Crystal record: NbWMn2 (Fm-3m)

This crystal was built from NbWCr2 (Fm-3m) by replacing Cr by Mn.

r2SCAN: meta-GGA DFT (our DFT code), gave the structure
HSE06: hybrid DFT (our DFT code), at the r2SCAN geometry
PBEsol: plane-wave DFT (GPAW), relaxed for itself
RPA@r2SCAN: random-phase approximation (VASP), at the r2SCAN geometry

Computing times, on virtual CPUs of a shared AMD EPYC server
Method | k-points | One run
r2SCAN (our DFT code) | 10×10×10 | 20 s on 1 CPU
r2SCAN (VASP) | 10×10×10 | not given
PBEsol (GPAW) | 10×10×10 | not given
mBEEF (VASP) | 10×10×10 | not given
revTPSS (VASP) | 10×10×10 | not given
HSE06 (our DFT code) | 8×8×8 | 28 s on 2 CPUs
HISS (our DFT code) | 8×8×8 | 29 s on 2 CPUs
RPA@r2SCAN (VASP) | n/a | not given
One run is the wall time to compute the 4-atom cell from scratch, at fixed geometry with those k-points, plus any analysis of its bands, orbitals and charges, which differs between methods. The RPA's time for a cell covers about twenty starts of its program, on the primitive cell and several k-meshes, which count as one run.

The properties listed below are for a state with no moment on Mn. The formation energy's elemental references include antiferromagnetic fcc Mn. The RPA's numerical error is about 5 meV per atom in a crystal with a clear gap and 15 in one without, or at times three times that, so it doesn't resolve smaller differences. Its formation energies count from magnetic elements whose own energies can be 0.1 to 0.2 eV per atom off. The Fermi velocity is from interpolated bands, which at times puts it 10 to 20% too low. HSE06 tends to make a metal's bands too wide and its moments too large, so a GGA is often nearer to measurement. The density of states is a broadened average over interpolated bands, and can be 20% or more from the value at the Fermi level itself.

Property | r2SCAN | HSE06 | PBEsol | RPA@r2SCAN
Formation energy (eV/atom) | 0.146 | n/a | −0.032 | 0.002
Volume per atom (Å³) | 13.66 | n/a | 13.46 | n/a
Density of states at E_F (states/eV per atom) | 0.63 | 0.36 | 1.03 | n/a
Highest phonon at Γ (cm⁻¹) | n/a | n/a | 249 | n/a
Mean Fermi velocity (10⁵ m/s) | 3.9 | 5.3 | 2.7 | n/a

It has no band gap in r2SCAN, and the states at the Fermi level are mainly Mn d and W d. It has none in HSE06 or HISS either.

At 0 K, PBEsol finds no imaginary vibration at the zone centre. In r2SCAN it is unstable against its elements.

The crystal is cubic (Fm-3m). Its primitive cell in extended XYZ format, in Å:
4
Lattice="0 3.0122 3.0122 3.0122 0 3.0122 3.0122 3.0122 0" pbc="T T T"
Mn 1.506 1.506 1.506
Mn 4.518 4.518 4.518
Nb 0 0 0
W 3.012 3.012 3.012